Relaxed structures from a DFT study of In on Zr's site in HfZrO4 (Cmmm)

They can include metastable forms and reference structures, such as a clean host or a free molecule. Learned potentials proposed many of the starting structures, and made any amorphous part.

A periodic cell (Hf12InO48Zr11, charge -1), relaxed in r2SCAN:
72
Lattice="6.855 -6.8707 0 -6.855 -6.8707 0 0 0 -9.7154" pbc="T T T"
Hf -3.424 -10.285 -9.706
Hf -3.424 -3.446 -9.704
O -0.001 -12.412 -8.096
Zr 0.003 -10.302 -8.098
O -3.419 -9.01 -8.096
O 3.433 -8.974 -8.095
O 0.004 -8.193 -8.096
In -3.427 -6.868 -8.094
Zr 3.427 -6.866 -8.098
O 0.01 -5.541 -8.097
O 3.427 -4.758 -8.096
O -3.427 -4.725 -8.097
Zr 0.003 -3.431 -8.097
O -0.007 -1.321 -8.096
Hf -3.424 -10.287 -6.486
O -1.339 -10.308 -6.476
O 1.346 -10.299 -6.476
Hf -6.837 -6.868 -6.477
Hf -0.015 -6.867 -6.477
O 2.087 -6.869 -6.477
O 4.772 -6.865 -6.477
Hf -3.424 -3.449 -6.489
O -1.339 -3.433 -6.475
O 1.345 -3.43 -6.476
O -4.811 -6.87 -6.419
O -2.041 -6.862 -6.419
O -0.018 -12.409 -4.851
Zr 0.003 -10.302 -4.858
O -3.422 -8.986 -4.855
O 3.432 -8.979 -4.858
O 0.022 -8.194 -4.852
Zr -3.426 -6.868 -4.878
Zr 3.43 -6.867 -4.86
O 0.025 -5.539 -4.852
O 3.43 -4.757 -4.857
O -3.427 -4.747 -4.855
Zr 0.004 -3.431 -4.856
O -0.023 -1.324 -4.852
Hf -3.424 -10.305 -3.241
O -1.342 -10.293 -3.238
O 1.35 -10.312 -3.239
Hf 3.432 -10.298 -3.24
Hf -6.849 -6.868 -3.24
O -4.777 -6.867 -3.237
O -2.074 -6.865 -3.238
Hf -0.001 -6.866 -3.239
O 2.084 -6.869 -3.239
O 4.774 -6.865 -3.239
O -1.344 -3.444 -3.239
O 1.35 -3.419 -3.239
O -0.017 -12.41 -1.626
Zr 0.004 -10.302 -1.619
O -3.422 -8.988 -1.623
O 3.431 -8.979 -1.621
O 0.021 -8.194 -1.626
Zr -3.426 -6.866 -1.598
Zr 3.429 -6.866 -1.616
O 0.024 -5.539 -1.625
O 3.429 -4.755 -1.622
O -3.426 -4.745 -1.621
Zr 0.005 -3.431 -1.621
O -0.021 -1.323 -1.626
O -4.81 -6.871 -0.056
O -2.042 -6.865 -0.055
O -1.34 -10.307 -0.003
O 1.347 -10.298 -0.002
Hf -6.837 -6.868 -0.001
Hf -0.016 -6.867 -0.001
O 2.086 -6.87 -0.001
O 4.772 -6.866 -0.001
O -1.339 -3.431 -0.003
O 1.346 -3.429 -0.002

A periodic cell (Hf12InO48Zr11, charge +1), relaxed in r2SCAN:
72
Lattice="6.855 -6.8707 0 -6.855 -6.8707 0 0 0 -9.7154" pbc="T T T"
O -1.402 -10.257 -9.689
O 1.323 -10.252 -9.711
Hf 3.403 -10.229 -9.703
Hf 0.038 -6.873 -9.708
O 4.78 -6.855 -9.709
O 2.12 -6.817 -9.706
O -1.374 -3.409 -9.711
Hf -0.072 -0.076 -9.689
O -4.694 -7.358 -9.626
O -4.04 -8.471 -8.819
O 0.062 -12.435 -8.13
Zr -0.008 -10.313 -8.095
O 3.418 -8.905 -8.074
O 0.035 -8.194 -8.093
Zr 3.436 -6.823 -8.072
O -0.01 -5.56 -8.067
O -3.469 -4.643 -8.106
O 3.419 -4.606 -8.102
Zr -0.009 -3.456 -8.104
O -0.046 -1.345 -8.068
In -3.196 -6.655 -8.004
O -1.401 -10.264 -6.495
O 1.324 -10.289 -6.469
Hf 3.409 -10.276 -6.471
Hf -6.782 -6.872 -6.473
O -4.745 -6.876 -6.471
Hf 0.053 -6.892 -6.455
O 2.143 -6.821 -6.451
O 4.804 -6.801 -6.481
O -1.361 -3.444 -6.476
O 1.363 -3.411 -6.487
O -1.987 -6.939 -6.358
Hf 3.403 -3.603 -6.307
O 0.026 -12.416 -4.851
O -3.447 -9.019 -4.872
Zr -3.457 -6.884 -4.881
O 0.056 -5.544 -4.852
O -3.452 -4.766 -4.879
Zr -0.025 -3.436 -4.861
Zr -0.014 -10.306 -4.85
O 3.432 -8.999 -4.819
O 0.069 -8.208 -4.835
Zr 3.518 -6.953 -4.838
O 3.427 -4.804 -4.804
O 0.006 -1.314 -4.838
O -2.045 -6.876 -3.251
O -1.38 -3.491 -3.255
Hf -3.453 -10.268 -3.215
O -1.359 -10.332 -3.229
O 1.323 -10.331 -3.225
Hf -6.801 -6.863 -3.215
O -4.724 -6.873 -3.203
Hf 0.059 -6.869 -3.244
O 2.128 -6.869 -3.246
O 4.814 -6.83 -3.205
Hf -3.459 -3.501 -3.227
O 1.329 -3.423 -3.237
O -3.396 -8.972 -1.68
O 3.428 -8.976 -1.653
Zr -0.023 -10.306 -1.603
O 0.034 -8.199 -1.618
Zr -3.269 -6.868 -1.646
Zr 3.424 -6.888 -1.632
O 0.013 -5.563 -1.636
O -3.484 -4.773 -1.557
O 3.407 -4.743 -1.631
Zr -0.045 -3.463 -1.631
O -0.029 -1.339 -1.627
O 0.113 -12.448 -1.533
Hf 3.367 -3.453 -0.092
O -2.011 -6.805 -0.028
O 1.293 -3.549 -0.038

A periodic cell (Hf24InO96Zr23, charge -1), relaxed in r2SCAN:
144
Lattice="-13.71 0 0 -6.855 -6.8707 9.7154 -6.855 6.8707 9.7154" pbc="T T T"
Hf -13.698 0 -0.001
Hf -6.869 0 -0.001
O -4.766 -0.001 -0.001
O -2.091 0 -0.001
In -10.283 0 1.62
Zr -3.429 0 1.619
O -15.801 0 3.24
Hf -13.698 0 3.24
Hf -6.868 0 3.24
O -4.765 0 3.24
O -11.671 -0.002 3.299
O -8.895 0.002 3.3
Zr -10.283 0 4.831
Zr -13.714 -3.434 4.859
Zr -6.852 -3.434 4.859
O -10.283 -2.121 4.862
O -3.428 -2.114 4.856
O -13.732 -1.328 4.868
O -6.835 -1.328 4.868
Zr -3.429 0 4.852
O -13.732 1.328 4.869
O -6.834 1.328 4.869
O -10.284 2.121 4.863
O -3.428 2.113 4.856
Zr -13.714 3.433 4.859
Zr -6.852 3.433 4.859
Hf -17.138 -3.432 6.482
O -15.057 -3.438 6.48
O -12.364 -3.433 6.474
Hf -10.283 -3.439 6.472
O -8.202 -3.433 6.474
O -5.509 -3.438 6.481
O -15.793 0 6.478
Hf -13.71 0 6.478
O -11.634 0 6.484
O -8.933 0 6.485
Hf -6.857 0 6.478
O -4.774 0 6.478
Hf -17.138 3.432 6.483
O -15.057 3.437 6.48
O -12.364 3.433 6.474
Hf -10.283 3.439 6.472
O -8.202 3.433 6.474
O -5.509 3.438 6.481
O -13.689 -5.543 8.086
O -6.877 -5.543 8.086
O -17.138 -4.75 8.092
O -10.283 -4.757 8.098
Zr -13.707 -3.438 8.096
Zr -6.859 -3.438 8.096
O -17.138 -2.108 8.092
O -10.283 -2.114 8.095
O -13.711 -1.324 8.099
O -6.855 -1.324 8.099
Zr -17.138 0 8.093
Zr -10.283 0 8.088
O -13.711 1.323 8.099
O -6.855 1.324 8.099
O -17.139 2.108 8.092
O -10.283 2.113 8.095
Zr -13.707 3.437 8.096
Zr -6.859 3.437 8.096
O -17.138 4.75 8.092
O -10.283 4.757 8.098
O -13.69 5.543 8.086
O -6.877 5.543 8.086
O -19.226 -3.429 9.711
Hf -17.138 -3.447 9.725
O -15.05 -3.43 9.711
O -12.363 -3.432 9.717
Hf -10.283 -3.434 9.714
O -8.203 -3.433 9.717
O -18.486 0 9.715
O -15.79 0 9.715
Hf -13.71 0 9.716
O -11.63 0 9.717
O -8.937 0 9.717
Hf -6.857 0 9.716
O -19.226 3.43 9.712
Hf -17.138 3.448 9.725
O -15.051 3.429 9.711
O -12.363 3.432 9.717
Hf -10.283 3.434 9.714
O -8.203 3.432 9.717
O -20.574 -5.546 11.335
O -13.701 -5.546 11.335
O -10.283 -4.754 11.335
O -17.139 -4.72 11.335
Zr -20.562 -3.44 11.335
Zr -13.713 -3.44 11.335
O -17.138 -2.103 11.335
O -10.283 -2.112 11.335
O -20.566 -1.323 11.335
O -13.71 -1.323 11.335
Zr -17.138 0 11.335
Zr -10.283 0 11.335
O -20.567 1.323 11.335
O -13.71 1.322 11.335
O -17.138 2.103 11.335
O -10.283 2.111 11.335
Zr -20.563 3.439 11.335
Zr -13.714 3.439 11.335
O -17.137 4.719 11.335
O -10.283 4.753 11.335
O -20.575 5.545 11.335
O -13.703 5.545 11.335
Hf -17.138 -3.448 12.945
Hf -17.138 3.447 12.945
O -21.913 -3.432 12.953
O -19.226 -3.429 12.959
O -15.051 -3.43 12.959
O -12.363 -3.432 12.953
Hf -10.283 -3.434 12.957
O -22.647 0 12.954
Hf -20.566 0 12.954
O -18.486 0 12.955
O -15.79 0 12.955
Hf -13.71 0 12.954
O -11.63 0 12.953
O -21.913 3.432 12.953
O -19.226 3.43 12.959
O -15.051 3.429 12.959
O -12.363 3.432 12.953
Hf -10.283 3.433 12.956
O -17.138 -2.108 14.578
O -10.283 -2.113 14.575
O -20.566 -1.324 14.571
O -13.711 -1.324 14.571
Zr -23.993 0 14.582
Zr -17.138 -0.001 14.577
O -20.566 1.324 14.571
O -13.711 1.324 14.571
O -17.138 2.107 14.578
O -10.283 2.113 14.575
O -22.643 0 16.186
Hf -20.567 0 16.192
O -18.484 0 16.192
O -15.793 0 16.192
Hf -13.71 0 16.192
O -11.634 0 16.185
Zr -23.994 0 17.839
Zr -17.139 0 17.818
O -25.381 -0.002 19.37
O -22.605 0.001 19.37

A periodic cell (Hf12InO48Zr11, charge +1), relaxed in HSE06:
72
Lattice="6.855 -6.8707 0 -6.855 -6.8707 0 0 0 -9.7154" pbc="T T T"
O -1.386 -10.261 -9.69
O 1.313 -10.259 -9.711
Hf 3.407 -10.227 -9.709
Hf 0.035 -6.873 -9.707
O 4.764 -6.856 -9.708
Hf 6.771 -6.944 -9.69
O 2.131 -6.824 -9.706
O -1.359 -3.41 -9.713
O -4.689 -7.366 -9.637
O -4.049 -8.447 -8.835
O 0.054 -12.428 -8.129
Zr -0.008 -10.313 -8.095
O 3.419 -8.904 -8.075
O 0.031 -8.201 -8.091
Zr 3.434 -6.835 -8.071
O -0.006 -5.552 -8.068
O -3.466 -4.636 -8.107
O 3.422 -4.62 -8.103
Zr -0.012 -3.456 -8.102
O -0.052 -1.351 -8.067
In -3.2 -6.654 -8.004
O -1.389 -10.268 -6.493
O 1.311 -10.292 -6.467
Hf 3.409 -10.275 -6.467
Hf -6.779 -6.869 -6.471
O -4.738 -6.869 -6.452
Hf 0.054 -6.89 -6.454
O 2.154 -6.826 -6.454
O 4.789 -6.807 -6.479
O -1.347 -3.444 -6.471
O 1.352 -3.412 -6.487
O -1.993 -6.933 -6.351
Hf 3.403 -3.609 -6.312
O -3.442 -9.014 -4.875
Zr -3.456 -6.883 -4.873
O -3.446 -4.771 -4.874
Zr -0.023 -3.435 -4.858
O 0.019 -12.408 -4.848
Zr -0.012 -10.308 -4.847
O 3.434 -8.99 -4.819
O 0.065 -8.216 -4.834
Zr 3.514 -6.95 -4.84
O 0.055 -5.536 -4.85
O 3.429 -4.808 -4.81
O 0.005 -1.322 -4.838
O -1.364 -3.483 -3.252
Hf -3.449 -10.271 -3.217
O -1.345 -10.333 -3.229
O 1.314 -10.327 -3.225
Hf -6.802 -6.862 -3.215
O -4.717 -6.875 -3.204
O -2.052 -6.875 -3.248
Hf 0.061 -6.869 -3.242
O 2.139 -6.871 -3.244
O 4.799 -6.838 -3.209
Hf -3.456 -3.5 -3.226
O 1.321 -3.425 -3.237
O -3.385 -8.969 -1.681
O 3.428 -8.967 -1.652
Zr -3.268 -6.87 -1.656
Zr -0.02 -10.306 -1.604
O 0.029 -8.206 -1.617
Zr 3.424 -6.888 -1.633
O 0.014 -5.553 -1.633
O -3.481 -4.782 -1.561
O 3.408 -4.751 -1.629
Zr -0.04 -3.46 -1.629
O -0.031 -1.345 -1.626
O 0.099 -12.438 -1.538
Hf 3.371 -3.458 -0.092
O -2.022 -6.8 -0.041
O 1.286 -3.537 -0.034

A periodic cell (Hf12InO48Zr11, charge -1), relaxed in HSE06:
72
Lattice="6.855 -6.8707 0 -6.855 -6.8707 0 0 0 -9.7154" pbc="T T T"
Hf -3.424 -10.288 -9.711
O 2.1 -6.869 -9.714
Hf -3.425 -3.445 -9.713
O -0.002 -12.405 -8.097
Zr 0.003 -10.303 -8.095
O -3.421 -9.013 -8.097
O 3.432 -8.972 -8.097
O 0.006 -8.199 -8.096
In -3.426 -6.866 -8.098
Zr 3.429 -6.868 -8.094
O 0.01 -5.535 -8.097
O 3.428 -4.765 -8.098
O -3.427 -4.719 -8.097
Zr 0.003 -3.432 -8.096
O -0.005 -1.329 -8.097
Hf -3.424 -10.291 -6.486
O -1.328 -10.305 -6.474
O 1.334 -10.3 -6.475
Hf -6.837 -6.866 -6.478
Hf -0.015 -6.867 -6.476
O 2.098 -6.868 -6.477
O 4.761 -6.865 -6.477
Hf -3.425 -3.445 -6.481
O -1.328 -3.432 -6.476
O 1.334 -3.43 -6.475
O -4.799 -6.87 -6.412
O -2.052 -6.864 -6.412
O -0.017 -12.403 -4.851
Zr 0.004 -10.303 -4.858
O -3.424 -8.982 -4.853
O 3.432 -8.969 -4.853
O 0.021 -8.202 -4.852
Zr -3.425 -6.866 -4.868
Zr 3.43 -6.867 -4.865
O 0.025 -5.532 -4.851
O -3.426 -4.753 -4.852
O 3.428 -4.762 -4.854
Zr 0.001 -3.432 -4.86
O -0.019 -1.331 -4.851
Hf 0.004 -13.736 -3.238
Hf -3.423 -10.309 -3.236
O -1.33 -10.294 -3.239
O 1.336 -10.31 -3.239
Hf 3.431 -10.296 -3.238
O -4.772 -6.869 -3.239
O -2.079 -6.867 -3.239
Hf 0 -6.867 -3.239
O 2.098 -6.867 -3.24
O 4.761 -6.865 -3.239
O -1.329 -3.442 -3.239
O 1.335 -3.42 -3.239
O -0.018 -12.402 -1.625
Zr 0.004 -10.303 -1.621
O -3.423 -8.98 -1.624
O 3.431 -8.969 -1.624
O 0.023 -8.202 -1.626
Zr -3.425 -6.865 -1.608
Zr 3.43 -6.867 -1.614
O 0.026 -5.532 -1.626
O -3.426 -4.754 -1.625
O 3.428 -4.765 -1.622
Zr 0.003 -3.432 -1.618
O -0.02 -1.332 -1.626
O -4.8 -6.87 -0.066
O -2.051 -6.865 -0.066
O -1.327 -10.305 -0.002
O 1.332 -10.299 -0.002
Hf -6.836 -6.867 -0.001
Hf -0.016 -6.867 -0.001
O 4.76 -6.866 0.001
O -1.328 -3.432 -0.002
O 1.334 -3.43 -0.002

A periodic cell (Hf12InO48Zr11, net moment 1 μB), relaxed in HSE06:
72
Lattice="6.855 -6.8707 0 -6.855 -6.8707 0 0 0 -9.7154" pbc="T T T"
Hf -3.433 -10.284 -9.71
O -1.334 -10.305 -9.713
Hf -6.828 -6.867 -9.714
O 4.769 -6.867 -9.692
Hf -3.433 -3.451 -9.71
O -1.334 -3.429 -9.713
O 0.01 -12.413 -8.074
Zr 0.004 -10.294 -8.099
O -3.442 -8.998 -8.083
O 3.416 -8.968 -8.103
O 0.012 -8.195 -8.1
In -3.327 -6.867 -8.138
Zr 3.365 -6.867 -8.12
O 0.012 -5.54 -8.1
O 3.416 -4.767 -8.104
O -3.441 -4.736 -8.083
Zr 0.005 -3.44 -8.099
O 0.01 -1.322 -8.074
O -1.331 -10.309 -6.476
O 1.332 -10.288 -6.477
Hf 3.43 -10.298 -6.489
Hf -0.011 -6.867 -6.479
O 2.083 -6.867 -6.471
O 4.702 -6.867 -6.483
Hf 6.688 -6.867 -6.481
O -1.332 -3.425 -6.476
O 1.332 -3.446 -6.477
Hf 3.429 -3.436 -6.489
O -4.809 -6.867 -6.431
O -2.062 -6.867 -6.418
O 0.006 -12.412 -4.88
Zr 0.005 -10.294 -4.86
O -3.457 -8.951 -4.881
O 3.426 -8.973 -4.85
O -3.457 -4.784 -4.881
O 3.426 -4.762 -4.85
Zr 0.005 -3.44 -4.861
O 0.006 -1.322 -4.88
O 0.016 -8.196 -4.848
Zr -3.271 -6.868 -4.761
Zr 3.395 -6.867 -4.843
O 0.016 -5.538 -4.848
O -1.34 -10.289 -3.25
O 4.783 -6.867 -3.261
O -1.339 -3.446 -3.25
O 1.331 -10.318 -3.24
Hf 3.42 -10.298 -3.234
Hf -6.818 -6.867 -3.246
O -4.737 -6.867 -3.247
O -2.046 -6.867 -3.191
Hf 0.053 -6.867 -3.224
O 2.119 -6.867 -3.219
O 1.331 -3.417 -3.24
Hf 3.42 -3.437 -3.234
O -0.008 -12.411 -1.628
Zr -0.01 -10.304 -1.622
O -3.429 -8.976 -1.623
O 3.44 -8.975 -1.629
O 0.038 -8.206 -1.628
Zr -3.455 -6.867 -1.573
Zr 3.495 -6.867 -1.615
O 0.038 -5.528 -1.628
O -3.429 -4.759 -1.624
O 3.44 -4.76 -1.629
Zr -0.01 -3.43 -1.621
O -0.009 -1.323 -1.628
O -2.026 -6.867 -0.093
O 1.328 -10.308 -0.006
O -4.788 -6.867 -0.031
Hf 0.004 -6.867 -0.014
O 2.11 -6.867 -0.031
O 1.328 -3.427 -0.006

A periodic cell (Hf12InO48Zr11, charge +1), relaxed in DD-RSH-CAM:
72
Lattice="6.855 -6.8707 0 -6.855 -6.8707 0 0 0 -9.7154" pbc="T T T"
O -1.38 -10.26 -9.69
O 1.31 -10.27 -9.708
Hf 3.411 -10.234 -9.71
Hf 0.032 -6.871 -9.708
O 4.759 -6.863 -9.706
Hf 6.765 -6.946 -9.692
O 2.133 -6.831 -9.706
O -1.35 -3.412 -9.71
O -4.678 -7.36 -9.645
O -4.042 -8.418 -8.857
O 0.049 -12.433 -8.127
Zr -0.009 -10.314 -8.095
O 3.421 -8.906 -8.076
O 0.021 -8.2 -8.09
Zr 3.425 -6.841 -8.07
O -0.002 -5.552 -8.07
O -3.454 -4.638 -8.103
O 3.421 -4.607 -8.105
Zr -0.007 -3.455 -8.099
O -0.044 -1.348 -8.068
In -3.212 -6.65 -8.011
O -1.379 -10.279 -6.489
O 1.311 -10.296 -6.469
Hf 3.413 -10.277 -6.465
Hf -6.787 -6.869 -6.47
Hf 0.043 -6.887 -6.453
O 2.152 -6.83 -6.454
O 4.774 -6.814 -6.478
O -1.337 -3.442 -6.472
O 1.352 -3.419 -6.483
O -4.739 -6.858 -6.446
O -2.008 -6.918 -6.364
Hf 3.408 -3.62 -6.309
O -3.438 -9.019 -4.877
Zr -3.455 -6.884 -4.876
O -3.441 -4.768 -4.871
Zr -0.019 -3.434 -4.854
O 0.013 -12.412 -4.846
Zr -0.006 -10.309 -4.844
O 3.433 -8.994 -4.822
O 0.058 -8.213 -4.838
Zr 3.51 -6.956 -4.838
O 0.051 -5.539 -4.847
O 3.43 -4.814 -4.802
O 0.007 -1.32 -4.84
O -1.355 -3.475 -3.25
Hf -3.442 -10.268 -3.216
O -1.338 -10.332 -3.23
O 1.314 -10.327 -3.224
Hf -6.804 -6.865 -3.214
O -4.713 -6.874 -3.209
O -2.059 -6.876 -3.244
Hf 0.057 -6.872 -3.242
O 2.139 -6.876 -3.24
O 4.788 -6.85 -3.209
Hf -3.45 -3.497 -3.225
O 1.322 -3.425 -3.236
O -3.379 -8.97 -1.685
Zr -3.269 -6.87 -1.655
Zr -0.017 -10.306 -1.604
O 3.426 -8.969 -1.646
O 0.024 -8.205 -1.616
Zr 3.42 -6.889 -1.632
O 0.019 -5.555 -1.634
O -3.47 -4.776 -1.566
O 3.406 -4.746 -1.624
Zr -0.034 -3.462 -1.628
O -0.03 -1.345 -1.623
O 0.081 -12.442 -1.544
Hf 3.369 -3.45 -0.096
O -2.025 -6.789 -0.041
O 1.286 -3.523 -0.032

A periodic cell (Hf12InO48Zr11, charge -1), relaxed in DD-RSH-CAM:
72
Lattice="6.855 -6.8707 0 -6.855 -6.8707 0 0 0 -9.7154" pbc="T T T"
Hf -3.424 -10.288 -9.71
O 2.104 -6.869 -9.714
Hf -3.425 -3.444 -9.713
O -0.001 -12.407 -8.097
Zr 0.002 -10.303 -8.095
O -3.422 -9.02 -8.097
O 3.431 -8.973 -8.097
O 0.006 -8.197 -8.096
In -3.425 -6.866 -8.098
Zr 3.429 -6.868 -8.094
O 0.01 -5.537 -8.097
O 3.428 -4.764 -8.098
O -3.427 -4.712 -8.097
Zr 0.003 -3.432 -8.096
O -0.004 -1.326 -8.097
Hf -3.424 -10.291 -6.486
O -1.323 -10.305 -6.474
O 1.329 -10.3 -6.475
Hf -6.834 -6.866 -6.478
Hf -0.018 -6.867 -6.476
O 2.102 -6.868 -6.477
O 4.758 -6.865 -6.477
Hf -3.425 -3.444 -6.481
O -1.324 -3.432 -6.476
O 1.33 -3.43 -6.475
O -4.794 -6.87 -6.41
O -2.056 -6.865 -6.41
O -0.016 -12.406 -4.851
Zr 0.004 -10.303 -4.858
O -3.424 -8.986 -4.853
O 3.432 -8.971 -4.852
O 0.02 -8.2 -4.852
Zr -3.424 -6.866 -4.87
Zr 3.43 -6.866 -4.865
O 0.023 -5.534 -4.851
O 3.428 -4.76 -4.853
O -3.426 -4.75 -4.852
Zr 0.001 -3.432 -4.861
O -0.018 -1.328 -4.851
Hf -3.423 -10.308 -3.235
O -1.326 -10.295 -3.24
O 1.331 -10.309 -3.239
Hf 3.431 -10.296 -3.238
Hf -6.85 -6.865 -3.237
O -4.767 -6.87 -3.239
O -2.084 -6.867 -3.239
Hf -0.001 -6.867 -3.239
O 2.103 -6.867 -3.24
O 4.756 -6.865 -3.239
O -1.324 -3.441 -3.239
O 1.33 -3.421 -3.239
O -0.017 -12.405 -1.625
Zr 0.004 -10.303 -1.621
O -3.424 -8.983 -1.624
O 3.431 -8.97 -1.625
O 0.022 -8.2 -1.626
Zr -3.425 -6.865 -1.607
Zr 3.43 -6.867 -1.614
O 0.024 -5.534 -1.626
O -3.426 -4.751 -1.625
O 3.428 -4.763 -1.622
Zr 0.002 -3.432 -1.617
O -0.019 -1.33 -1.626
O -4.795 -6.87 -0.068
O -2.055 -6.865 -0.068
O -1.322 -10.304 -0.002
O 1.327 -10.299 -0.002
Hf -6.834 -6.867 -0.001
Hf -0.018 -6.866 -0.001
O 4.756 -6.867 0.001
O -1.323 -3.431 -0.001
O 1.329 -3.431 -0.002

A periodic cell (Hf12InO48Zr11, net moment 1 μB), relaxed in DD-RSH-CAM:
72
Lattice="6.855 -6.8707 0 -6.855 -6.8707 0 0 0 -9.7154" pbc="T T T"
Hf -3.431 -10.286 -9.708
O -1.328 -10.303 -9.714
Hf -6.824 -6.867 -9.71
O 4.763 -6.867 -9.694
Hf -3.431 -3.449 -9.707
O -1.328 -3.431 -9.714
O -0.003 -12.415 -8.073
Zr 0.006 -10.297 -8.097
O -3.436 -9.002 -8.086
O 3.416 -8.968 -8.1
O 0.01 -8.193 -8.1
In -3.315 -6.867 -8.142
Zr 3.361 -6.867 -8.123
O 0.01 -5.541 -8.1
O 3.416 -4.766 -8.1
O -3.436 -4.733 -8.086
Zr 0.006 -3.437 -8.097
O -0.002 -1.32 -8.073
Hf -3.426 -10.3 -6.488
O -1.327 -10.309 -6.476
O 1.328 -10.294 -6.477
Hf -0.009 -6.867 -6.479
O 2.087 -6.867 -6.471
O 4.692 -6.867 -6.481
Hf 6.676 -6.867 -6.482
Hf -3.426 -3.435 -6.488
O -1.327 -3.425 -6.476
O 1.328 -3.441 -6.476
O -4.808 -6.867 -6.44
O -2.062 -6.867 -6.418
O -0.003 -12.415 -4.882
Zr 0.006 -10.297 -4.861
O -3.447 -8.952 -4.876
O 3.424 -8.975 -4.851
O -3.447 -4.782 -4.876
O 3.424 -4.76 -4.851
Zr 0.006 -3.437 -4.861
O -0.003 -1.319 -4.882
O 0.014 -8.194 -4.848
Zr -3.268 -6.867 -4.767
Zr 3.387 -6.867 -4.839
O 0.014 -5.54 -4.848
Hf -6.817 -6.867 -3.25
O 4.775 -6.867 -3.261
O -1.332 -10.291 -3.248
O 1.328 -10.316 -3.24
Hf 3.422 -10.298 -3.234
O -4.727 -6.867 -3.249
O -2.054 -6.867 -3.196
Hf 0.053 -6.867 -3.225
O 2.119 -6.867 -3.219
O -1.332 -3.443 -3.248
O 1.328 -3.418 -3.24
Hf 3.422 -3.437 -3.234
O -0.005 -12.415 -1.628
Zr -0.006 -10.306 -1.621
O -3.429 -8.978 -1.622
O 3.44 -8.977 -1.628
O 0.037 -8.203 -1.629
Zr -3.46 -6.867 -1.571
Zr 3.494 -6.867 -1.615
O 0.037 -5.531 -1.628
O -3.429 -4.756 -1.622
O 3.44 -4.758 -1.628
Zr -0.006 -3.429 -1.621
O -0.005 -1.319 -1.628
O -2.028 -6.867 -0.097
O 1.324 -10.308 -0.004
O -4.78 -6.867 -0.032
Hf 0.005 -6.867 -0.014
O 2.114 -6.867 -0.03
O 1.324 -3.426 -0.005
